Relaxed structures: Sb

Biaxial strain was applied to pure Sb in the (0001) plane. Positive strain is tensile. The atoms and the rest of the lattice relaxed, so that the only stress is the imposed one.

Sb (R-3m), +1.2% biaxial strain in the (0001) plane, relaxed in PBE (VASP):
{"group": "R-3m", "cell": {"a": 4.43, "c": 11.345}, "sites": [["Sb", "6c", 0, 0, 0.2668]]}

Sb (R-3m), +2.4% biaxial strain in the (0001) plane, relaxed in PBE (VASP):
{"group": "R-3m", "cell": {"a": 4.482, "c": 11.207}, "sites": [["Sb", "6c", 0, 0, 0.2669]]}

Sb (R-3m), +3.6% biaxial strain in the (0001) plane, relaxed in PBE (VASP):
{"group": "R-3m", "cell": {"a": 4.535, "c": 11.074}, "sites": [["Sb", "6c", 0, 0, 0.2671]]}

Sb (R-3m), +3.6% biaxial strain in the (0001) plane, other dimensions held, relaxed in PBE (VASP):
{"group": "R-3m", "cell": {"a": 4.535, "c": 11.49}, "sites": [["Sb", "6c", 0, 0, 0.2693]]}
